Relaxed structures: Ga2TeS

A uniaxial stress strained Ga2TeS along [1-100]. Positive strain is tensile. The atoms and the rest of the lattice relaxed, so that the only stress is the imposed one.

Ga2TeS (R3m), relaxed in HSE06+D3 (VASP):
{"group": "R3m", "cell": {"a": 3.853, "c": 24.635}, "sites": [["Ga", "3a", 0, 0, 0.0454], ["Ga", "3a", 0, 0, 0.9464], ["S", "3a", 0, 0, 0.2415], ["Te", "3a", 0, 0, 0.7668]]}

Ga2TeS (R3m), relaxed in rev-vdW-DF2 (VASP):
{"group": "R3m", "cell": {"a": 3.889, "c": 24.049}, "sites": [["Ga", "3a", 0, 0, 0.0466], ["Ga", "3a", 0, 0, 0.9451], ["S", "3a", 0, 0, 0.2383], ["Te", "3a", 0, 0, 0.77]]}

Ga2TeS (R3m), relaxed in PBEsol+D3(BJ) (GPAW):
{"group": "R3m", "cell": {"a": 3.81, "c": 23.197}, "sites": [["Ga", "3a", 0, 0, 0.0561], ["Ga", "3a", 0, 0, 0.9522], ["S", "3a", 0, 0, 0.7652], ["Te", "3a", 0, 0, 0.2265]]}

Ga2TeS (R3m), relaxed in PBEsol+D3 (SIESTA):
{"group": "R3m", "cell": {"a": 3.859, "c": 23.551}, "sites": [["Ga", "3a", 0, 0, 0.0471], ["Ga", "3a", 0, 0, 0.9446], ["S", "3a", 0, 0, 0.2365], ["Te", "3a", 0, 0, 0.7718]]}

Ga2TeS (R3m), -1% uniaxial strain along [1-100], relaxed in HSE06+D3 (VASP):
{"group": "Cm", "cell": {"a": 6.607, "b": 3.863, "c": 8.517, "beta": 104.93}, "sites": [["Ga", "2a", 0.044, 0, 0.1358], ["Ga", "2a", 0.4484, 0.5, 0.8396], ["S", "2a", 0.2438, 0, 0.7241], ["Te", "2a", 0.2638, 0.5, 0.3005]]}

Ga2TeS (R3m), -1% uniaxial strain along [1-100], relaxed in rev-vdW-DF2 (VASP):
{"group": "Cm", "cell": {"a": 6.668, "b": 3.898, "c": 8.338, "beta": 105.48}, "sites": [["Ga", "2a", 0.0456, 0, 0.1394], ["Ga", "2a", 0.4467, 0.5, 0.8357], ["S", "2a", 0.2401, 0, 0.7147], ["Te", "2a", 0.2677, 0.5, 0.3101]]}

Ga2TeS (R3m), -1% uniaxial strain along [1-100], relaxed in r2SCAN+D3(BJ) (VASP):
{"group": "Cm", "cell": {"a": 6.605, "b": 3.862, "c": 8.358, "beta": 105.27}, "sites": [["Ga", "2a", 0.0447, 0, 0.1375], ["Ga", "2a", 0.4475, 0.5, 0.8378], ["S", "2a", 0.242, 0, 0.7195], ["Te", "2a", 0.2658, 0.5, 0.3053]]}

Ga2TeS (R3m), -1% uniaxial strain along [1-100], relaxed in PBEsol+D3(BJ) (GPAW):
{"group": "Cm", "cell": {"a": 6.534, "b": 3.82, "c": 8.051, "beta": 105.71}, "sites": [["Ga", "2a", 0.0468, 0, 0.1431], ["Ga", "2a", 0.4452, 0.5, 0.832], ["S", "2a", 0.2369, 0, 0.7041], ["Te", "2a", 0.2711, 0.5, 0.3208]]}

Ga2TeS (R3m), -1% uniaxial strain along [1-100], relaxed in PBEsol+D3 (SIESTA):
{"group": "Cm", "cell": {"a": 6.618, "b": 3.867, "c": 8.174, "beta": 105.68}, "sites": [["Ga", "2a", 0.0463, 0, 0.1411], ["Ga", "2a", 0.4459, 0.5, 0.8341], ["S", "2a", 0.2383, 0, 0.7092], ["Te", "2a", 0.2696, 0.5, 0.3156]]}

Ga2TeS (R3m), -2% uniaxial strain along [1-100], relaxed in HSE06+D3 (VASP):
{"group": "Cm", "cell": {"a": 6.54, "b": 3.873, "c": 8.525, "beta": 104.75}, "sites": [["Ga", "2a", 0.0428, 0, 0.1355], ["Ga", "2a", 0.4501, 0.5, 0.8399], ["S", "2a", 0.2459, 0, 0.7238], ["Te", "2a", 0.2612, 0.5, 0.3008]]}

Ga2TeS (R3m), -2% uniaxial strain along [1-100], relaxed in rev-vdW-DF2 (VASP):
{"group": "Cm", "cell": {"a": 6.601, "b": 3.909, "c": 8.349, "beta": 105.27}, "sites": [["Ga", "2a", 0.0443, 0, 0.1391], ["Ga", "2a", 0.4485, 0.5, 0.8362], ["S", "2a", 0.2424, 0, 0.7145], ["Te", "2a", 0.2648, 0.5, 0.3103]]}

Ga2TeS (R3m), -2% uniaxial strain along [1-100], relaxed in r2SCAN+D3(BJ) (VASP):
{"group": "Cm", "cell": {"a": 6.539, "b": 3.873, "c": 8.368, "beta": 105.13}, "sites": [["Ga", "2a", 0.0437, 0, 0.1372], ["Ga", "2a", 0.449, 0.5, 0.8381], ["S", "2a", 0.2439, 0, 0.7192], ["Te", "2a", 0.2635, 0.5, 0.3055]]}

Ga2TeS (R3m), -2% uniaxial strain along [1-100], relaxed in PBEsol+D3(BJ) (GPAW):
{"group": "Cm", "cell": {"a": 6.468, "b": 3.83, "c": 8.063, "beta": 105.59}, "sites": [["Ga", "2a", 0.0459, 0, 0.1428], ["Ga", "2a", 0.4465, 0.5, 0.8324], ["S", "2a", 0.2387, 0, 0.7038], ["Te", "2a", 0.2688, 0.5, 0.321]]}

Ga2TeS (R3m), -2% uniaxial strain along [1-100], relaxed in PBEsol+D3 (SIESTA):
{"group": "Cm", "cell": {"a": 6.551, "b": 3.877, "c": 8.183, "beta": 105.53}, "sites": [["Ga", "2a", 0.0455, 0, 0.1408], ["Ga", "2a", 0.4472, 0.5, 0.8345], ["S", "2a", 0.2401, 0, 0.7088], ["Te", "2a", 0.2673, 0.5, 0.316]]}

Ga2TeS (R3m), -3% uniaxial strain along [1-100], relaxed in HSE06+D3 (VASP):
{"group": "Cm", "cell": {"a": 6.474, "b": 3.884, "c": 8.533, "beta": 104.62}, "sites": [["Ga", "2a", 0.0419, 0, 0.1353], ["Ga", "2a", 0.4515, 0.5, 0.8402], ["S", "2a", 0.2479, 0, 0.7234], ["Te", "2a", 0.2588, 0.5, 0.3011]]}

Ga2TeS (R3m), -3% uniaxial strain along [1-100], relaxed in rev-vdW-DF2 (VASP):
{"group": "Cm", "cell": {"a": 6.533, "b": 3.92, "c": 8.359, "beta": 105.12}, "sites": [["Ga", "2a", 0.0433, 0, 0.1388], ["Ga", "2a", 0.45, 0.5, 0.8365], ["S", "2a", 0.2445, 0, 0.7142], ["Te", "2a", 0.2622, 0.5, 0.3105]]}

Ga2TeS (R3m), -3% uniaxial strain along [1-100], relaxed in r2SCAN+D3(BJ) (VASP):
{"group": "Cm", "cell": {"a": 6.472, "b": 3.885, "c": 8.374, "beta": 105.01}, "sites": [["Ga", "2a", 0.0429, 0, 0.137], ["Ga", "2a", 0.4503, 0.5, 0.8383], ["S", "2a", 0.2457, 0, 0.7188], ["Te", "2a", 0.2611, 0.5, 0.3059]]}

Ga2TeS (R3m), -3% uniaxial strain along [1-100], relaxed in PBEsol+D3(BJ) (GPAW):
{"group": "Cm", "cell": {"a": 6.402, "b": 3.843, "c": 8.071, "beta": 105.43}, "sites": [["Ga", "2a", 0.0449, 0, 0.1426], ["Ga", "2a", 0.4479, 0.5, 0.8327], ["S", "2a", 0.2411, 0, 0.7034], ["Te", "2a", 0.2661, 0.5, 0.3213]]}

Ga2TeS (R3m), -3% uniaxial strain along [1-100], relaxed in PBEsol+D3 (SIESTA):
{"group": "Cm", "cell": {"a": 6.484, "b": 3.889, "c": 8.193, "beta": 105.33}, "sites": [["Ga", "2a", 0.0444, 0, 0.1405], ["Ga", "2a", 0.4487, 0.5, 0.8349], ["S", "2a", 0.2425, 0, 0.7085], ["Te", "2a", 0.2644, 0.5, 0.3161]]}

Ga2TeS (R3m), -3% uniaxial strain along [1-100], other dimensions held, relaxed in HSE06+D3 (VASP):
{"group": "Cm", "cell": {"a": 6.474, "b": 3.853, "c": 8.492, "beta": 104.72}, "sites": [["Ga", "2a", 0.0429, 0, 0.1358], ["Ga", "2a", 0.45, 0.5, 0.8395], ["S", "2a", 0.2456, 0, 0.7214], ["Te", "2a", 0.2615, 0.5, 0.3033]]}

Ga2TeS (R3m), -3% uniaxial strain along [1-100], other dimensions held, relaxed in rev-vdW-DF2 (VASP):
{"group": "Cm", "cell": {"a": 6.533, "b": 3.889, "c": 8.308, "beta": 105.2}, "sites": [["Ga", "2a", 0.0442, 0, 0.1394], ["Ga", "2a", 0.4487, 0.5, 0.8358], ["S", "2a", 0.2424, 0, 0.7119], ["Te", "2a", 0.2647, 0.5, 0.3129]]}

Ga2TeS (R3m), -3% uniaxial strain along [1-100], other dimensions held, relaxed in r2SCAN+D3(BJ) (VASP):
{"group": "Cm", "cell": {"a": 6.472, "b": 3.852, "c": 8.331, "beta": 105.01}, "sites": [["Ga", "2a", 0.0438, 0, 0.1375], ["Ga", "2a", 0.449, 0.5, 0.8378], ["S", "2a", 0.2438, 0, 0.7167], ["Te", "2a", 0.2633, 0.5, 0.308]]}

Ga2TeS (R3m), -3% uniaxial strain along [1-100], other dimensions held, relaxed in PBEsol+D3(BJ) (GPAW):
{"group": "Cm", "cell": {"a": 6.402, "b": 3.81, "c": 8.021, "beta": 105.43}, "sites": [["Ga", "2a", 0.0455, 0, 0.143], ["Ga", "2a", 0.4471, 0.5, 0.8321], ["S", "2a", 0.2394, 0, 0.7013], ["Te", "2a", 0.268, 0.5, 0.3235]]}

Ga2TeS (R3m), -3% uniaxial strain along [1-100], other dimensions held, relaxed in PBEsol+D3 (SIESTA):
{"group": "Cm", "cell": {"a": 6.484, "b": 3.859, "c": 8.142, "beta": 105.39}, "sites": [["Ga", "2a", 0.0449, 0, 0.1411], ["Ga", "2a", 0.4478, 0.5, 0.8342], ["S", "2a", 0.2408, 0, 0.7064], ["Te", "2a", 0.2665, 0.5, 0.3184]]}
